Relaxed structures: InGaSb2

In InGaSb2, every Ga atom was replaced by B, Al or Au. Each began in the structure of InGaSb2, and the atoms and the lattice relaxed within its symmetry.

InAuSb2 (P-4m2), held on the lattice of InGaSb2, relaxed in PBEsol (VASP):
{"group": "P-4m2", "cell": {"a": 4.468, "c": 6.326}, "sites": [["Au", "1c", 0.5, 0.5, 0.5], ["In", "1a", 0, 0, 0], ["Sb", "2g", 0, 0.5, 0.7265]]}
